Relaxed structures: MgPb3Sn2Te6

One point defect at a time was put into MgPb3Sn2Te6: Te vacancy (next to 3 Pb and 3 Sn); Te vacancy (next to 2 Mg, 3 Pb and 1 Sn); Sn-on-Te antisite (next to 2 Mg, 3 Pb and 1 Sn). The perfect cell has 36 atoms. Its lattice was held, and the atoms relaxed.

A neutral Te vacancy (next to 3 Pb and 3 Sn) in MgPb3Sn2Te6 (P-1), 36-atom cell, relaxed in r2SCAN:
35
Lattice="-2.1483 -4.5168 8.8057 -7.7029 -2.2564 -8.7986 9.8505 -6.7722 -0.0046" pbc="T T T"
Pb 2.099 -8.999 -8.749
Sn -1.438 -6.765 -7.262
Te 1.65 -6.797 -6.448
Pb -5.045 -4.215 -5.941
Te -1.833 -4.491 -5.194
Mg 1.054 -9.037 -4.367
Te -5.793 -6.767 -3.782
Te 3.999 -9.139 -3.595
Pb -2.63 -6.764 -2.873
Pb -2.573 -2.314 -2.828
Te 0.601 -11.328 -2.416
Te 0.618 -6.778 -2.387
Sn -6.246 -4.458 -1.481
Sn 3.543 -6.658 -1.403
Te -3.128 -9.046 -0.739
Te 6.811 -6.787 -0.705
Te -3.146 -4.566 -0.691
Pb -0.033 -9.009 0.042
Pb -0.025 -4.527 0.066
Te 3.2 -9.141 0.703
Te 3.191 -4.526 0.702
Sn 6.25 -9.022 1.542
Sn -4.331 -6.718 1.625
Te -0.546 -6.792 2.313
Te -0.512 -2.258 2.316
Pb 2.748 -11.541 2.814
Pb 2.496 -6.731 2.887
Te 5.927 -6.781 3.63
Te -3.951 -4.579 3.641
Mg -1.058 -8.983 4.417
Mg -1.017 -4.549 4.425
Te 1.841 -8.982 5.224
Pb 5.126 -8.965 5.915
Te -1.554 -6.786 6.395
Sn 1.46 -6.76 7.145

A neutral Te vacancy (next to 3 Pb and 3 Sn) in MgPb3Sn2Te6 (P-1), 36-atom cell, relaxed in PBEsol:
35
Lattice="-2.1128 -4.4644 8.6827 -7.6143 -2.2302 -8.6851 9.7265 -6.6937 0.0048" pbc="T T T"
Pb 2.13 -8.903 -8.633
Sn -1.43 -6.69 -7.183
Te 1.615 -6.713 -6.344
Pb -4.969 -4.208 -5.909
Te -1.833 -4.449 -5.081
Mg 1.031 -8.935 -4.337
Te -5.713 -6.62 -3.731
Te 3.945 -9.012 -3.535
Pb -2.581 -6.689 -2.861
Pb -2.565 -2.275 -2.837
Te 0.578 -11.178 -2.332
Te 0.601 -6.7 -2.329
Sn 3.558 -6.654 -1.401
Sn -6.161 -4.465 -1.432
Te -3.133 -8.909 -0.669
Te 6.7 -6.703 -0.662
Te -3.13 -4.508 -0.634
Pb -0.022 -8.911 0.016
Pb 0.001 -4.476 0.032
Te 3.141 -8.983 0.711
Te 3.157 -4.434 0.683
Sn 6.17 -8.925 1.519
Sn -4.076 -6.645 1.539
Te -0.626 -6.693 2.288
Te -0.518 -2.222 2.31
Pb 2.691 -11.423 2.741
Pb 2.454 -6.655 2.845
Te 5.783 -6.693 3.617
Te -3.932 -4.491 3.649
Mg -1.037 -8.895 4.341
Mg -1.004 -4.482 4.346
Te 1.853 -8.931 5.08
Pb 5.049 -8.872 5.831
Te -1.541 -6.698 6.339
Sn 1.469 -6.719 7.04

A neutral Sn-on-Te antisite (next to 2 Mg, 3 Pb and 1 Sn) in MgPb3Sn2Te6 (P-1), 36-atom cell, relaxed in r2SCAN:
36
Lattice="-2.1483 -4.5168 8.8057 -7.7029 -2.2564 -8.7986 9.8505 -6.7722 -0.0046" pbc="T T T"
Sn -1.47 -6.808 -7.306
Te 1.574 -6.828 -6.522
Pb -5.11 -4.512 -5.881
Te -1.863 -4.524 -5.23
Mg 1.037 -9.034 -4.277
Mg 1.043 -4.674 -4.324
Te 3.98 -9.041 -3.712
Te -5.826 -6.765 -3.693
Pb -2.591 -6.777 -2.889
Pb -2.544 -2.281 -2.911
Te 0.571 -11.307 -2.381
Te 0.587 -6.796 -2.386
Sn 3.594 -6.771 -1.549
Sn -6.224 -4.533 -1.51
Te 6.718 -6.785 -0.761
Te -3.157 -9.037 -0.748
Te -3.162 -4.506 -0.745
Pb -9.821 -6.771 -0.011
Pb -0.017 -4.569 0.238
Pb -0.044 -8.879 0.364
Te 3.153 -9.038 0.647
Te 3.165 -4.505 0.639
Te -6.628 -6.78 0.669
Sn 6.223 -9.005 1.511
Sn -3.493 -6.76 1.582
Te -0.586 -2.205 2.312
Sn -0.647 -6.694 2.506
Pb 2.464 -6.768 2.838
Pb 2.604 -11.291 2.93
Te 5.893 -6.769 3.617
Te -4.046 -4.511 3.6
Mg -1.098 -4.381 4.466
Te 1.852 -9.04 5.081
Pb 5.129 -9.014 5.901
Te -1.545 -6.843 6.291
Sn 1.494 -6.759 7.29

A neutral Sn-on-Te antisite (next to 2 Mg, 3 Pb and 1 Sn) in MgPb3Sn2Te6 (P-1), 36-atom cell, relaxed in PBEsol:
36
Lattice="-2.1128 -4.4644 8.6827 -7.6143 -2.2302 -8.6851 9.7265 -6.6937 0.0048" pbc="T T T"
Sn -1.46 -6.722 -7.235
Te 1.552 -6.773 -6.426
Pb -5.043 -4.466 -5.812
Te -1.86 -4.474 -5.134
Mg 1.025 -8.923 -4.269
Mg 1.041 -4.647 -4.326
Te 3.951 -8.935 -3.645
Te -5.753 -6.687 -3.636
Pb -2.567 -6.687 -2.883
Pb -2.538 -2.253 -2.909
Te 0.553 -11.121 -2.282
Te 0.573 -6.718 -2.315
Sn 3.567 -6.695 -1.511
Sn -6.155 -4.474 -1.494
Te -3.118 -8.934 -0.715
Te 6.628 -6.71 -0.718
Te -3.132 -4.45 -0.701
Pb -0.023 -4.532 0.18
Pb -0.049 -8.765 0.322
Te 3.122 -8.932 0.644
Te 3.131 -4.453 0.637
Te -6.535 -6.698 0.665
Sn 6.147 -8.905 1.482
Sn -3.445 -6.697 1.494
Te -0.579 -2.17 2.297
Sn -0.637 -6.603 2.527
Pb 2.458 -6.69 2.813
Pb 2.582 -11.158 2.88
Te 5.774 -6.682 3.597
Te -3.986 -4.459 3.578
Mg -1.083 -4.288 4.423
Te 1.855 -8.931 5.03
Pb 5.054 -8.925 5.785
Te -1.518 -6.786 6.217
Sn 1.471 -6.685 7.188
Pb -2.069 -4.5 8.633
